Relaxed structures: InSbSe

In InSbSe, every In atom was replaced by Al, Ga or Tl. Each began in the structure of InSbSe, and the atoms and the lattice relaxed within its symmetry.

InSbSe (Cm), relaxed in r2SCAN+rVV10 (VASP):
{"group": "Cm", "cell": {"a": 15.972, "b": 4.07, "c": 6.807, "beta": 114.14}, "sites": [["In", "2a", 0.4899, 0, 0.451], ["In", "2a", 0.4995, 0.5, 0.9991], ["Sb", "2a", 0.1813, 0.5, 0.5587], ["Sb", "2a", 0.1879, 0, 0.2701], ["Se", "2a", 0.3938, 0.5, 0.2154], ["Se", "2a", 0.4201, 0, 0.7417]]}

InSbSe (Cm), relaxed in rev-vdW-DF2 (VASP):
{"group": "Cm", "cell": {"a": 15.835, "b": 4.092, "c": 6.844, "beta": 114.42}, "sites": [["In", "2a", 0, 0, 0.9991], ["In", "2a", 0.4891, 0, 0.4489], ["Sb", "2a", 0.1846, 0.5, 0.5645], ["Sb", "2a", 0.1922, 0, 0.2747], ["Se", "2a", 0.3898, 0.5, 0.2102], ["Se", "2a", 0.4168, 0, 0.7385]]}

AlSbSe (Cm), relaxed in rev-vdW-DF2 (VASP):
{"group": "Cm", "cell": {"a": 15.636, "b": 3.921, "c": 6.3, "beta": 113.4}, "sites": [["Al", "2a", 0.4898, 0, 0.4527], ["Al", "2a", 0.4976, 0.5, 0.9997], ["Sb", "2a", 0.1755, 0.5, 0.565], ["Sb", "2a", 0.1813, 0, 0.2401], ["Se", "2a", 0.4021, 0.5, 0.2275], ["Se", "2a", 0.4262, 0, 0.751]]}

GaSbSe (Cm), relaxed in rev-vdW-DF2 (VASP):
{"group": "Cm", "cell": {"a": 15.521, "b": 3.931, "c": 6.353, "beta": 113.74}, "sites": [["Ga", "2a", 0.0016, 0, 0.0022], ["Ga", "2a", 0.0091, 0.5, 0.5464], ["Sb", "2a", 0.3172, 0.5, 0.753], ["Sb", "2a", 0.3227, 0, 0.4317], ["Se", "2a", 0.077, 0.5, 0.2541], ["Se", "2a", 0.0999, 0, 0.7766]]}

TlSbSe (Cm), relaxed in rev-vdW-DF2 (VASP):
{"group": "Cm", "cell": {"a": 14.888, "b": 4.353, "c": 6.393, "beta": 111.23}, "sites": [["Sb", "2a", 0.2639, 0.5, 0.5145], ["Sb", "2a", 0.3156, 0, 0.2667], ["Se", "2a", 0.0799, 0.5, 0.3122], ["Se", "2a", 0.1887, 0, 0.8584], ["Tl", "2a", 0.039, 0.5, 0.7517], ["Tl", "2a", 0.4405, 0.5, 0.0605]]}

AlSbSe (Cm), held on the lattice of InSbSe, relaxed in r2SCAN+rVV10 (VASP):
{"group": "Cm", "cell": {"a": 15.97, "b": 4.07, "c": 6.806, "beta": 114.15}, "sites": [["Al", "2a", 0.487, 0, 0.4493], ["Al", "2a", 0.4959, 0.5, 0.0015], ["Sb", "2a", 0.168, 0.5, 0.5399], ["Sb", "2a", 0.1748, 0, 0.2522], ["Se", "2a", 0.4074, 0.5, 0.2324], ["Se", "2a", 0.4395, 0, 0.7607]]}

AlSbSe (Cm), held on the lattice of InSbSe, relaxed in rev-vdW-DF2 (VASP):
{"group": "Cm", "cell": {"a": 15.835, "b": 4.092, "c": 6.844, "beta": 114.42}, "sites": [["Al", "2a", 0.487, 0, 0.4486], ["Al", "2a", 0.4957, 0.5, 0.0014], ["Sb", "2a", 0.1714, 0.5, 0.5447], ["Sb", "2a", 0.178, 0, 0.2545], ["Se", "2a", 0.4041, 0.5, 0.2291], ["Se", "2a", 0.4362, 0, 0.7577]]}
